Relaxed structures: LuIn3

In LuIn3, every In atom was replaced by Al or Ga. Each began in the structure of LuIn3, and the atoms and the lattice relaxed within its symmetry.

LuAl3 (Pm-3m), relaxed in PBEsol (VASP):
{"group": "Pm-3m", "cell": {"a": 4.164}, "sites": [["Al", "3c", 0, 0.5, 0.5], ["Lu", "1a", 0, 0, 0]]}
